Relaxed structures: Pt5Ni3

Biaxial strain was applied to Pt5Ni3 in the (100) plane. Positive strain is tensile. Indices refer to the conventional cell of the ordered crystal (Cmm2). On the cubic axes of the simpler crystal in which Ni and Pt aren't told apart, (100) is of the type {110}. The atoms and the rest of the lattice relaxed, so that the only stress is the imposed one.

Pt5Ni3 (Cmm2), -1% biaxial strain in the (100) plane, spin-polarized, relaxed in PBE (VASP):
{"group": "Cmm2", "cell": {"a": 5.504, "b": 7.544, "c": 5.372}, "sites": [["Ni", "2b", 0, 0.5, 0.75], ["Ni", "4c", 0.25, 0.25, 0.5011], ["Pt", "2a", 0, 0, 0.2546], ["Pt", "2a", 0, 0, 0.7384], ["Pt", "2b", 0, 0.5, 0.2734], ["Pt", "4c", 0.25, 0.25, 0.9908]]}

Pt5Ni3 (Cmm2), +1% biaxial strain in the (100) plane, spin-polarized, relaxed in PBE (VASP):
{"group": "Cmm2", "cell": {"a": 5.407, "b": 7.696, "c": 5.48}, "sites": [["Ni", "2b", 0, 0.5, 0.7491], ["Ni", "4c", 0.25, 0.25, 0.5013], ["Pt", "2a", 0, 0, 0.2548], ["Pt", "2a", 0, 0, 0.7378], ["Pt", "2b", 0, 0.5, 0.2744], ["Pt", "4c", 0.25, 0.25, 0.9906]]}

Pt5Ni3 (Cmm2), +2% biaxial strain in the (100) plane, spin-polarized, relaxed in PBE (VASP):
{"group": "Cmm2", "cell": {"a": 5.368, "b": 7.773, "c": 5.534}, "sites": [["Ni", "2b", 0, 0.5, 0.749], ["Ni", "4c", 0.25, 0.25, 0.5014], ["Pt", "2a", 0, 0, 0.2547], ["Pt", "2a", 0, 0, 0.7374], ["Pt", "2b", 0, 0.5, 0.2753], ["Pt", "4c", 0.25, 0.25, 0.9904]]}

Pt5Ni3 (Cmm2), +2% biaxial strain in the (100) plane, other dimensions held, spin-polarized, relaxed in PBE (VASP):
{"group": "Cmm2", "cell": {"a": 5.451, "b": 7.773, "c": 5.534}, "sites": [["Ni", "2b", 0, 0.5, 0.7495], ["Ni", "4c", 0.25, 0.25, 0.501], ["Pt", "2a", 0, 0, 0.2549], ["Pt", "2a", 0, 0, 0.7381], ["Pt", "2b", 0, 0.5, 0.2746], ["Pt", "4c", 0.25, 0.25, 0.9905]]}
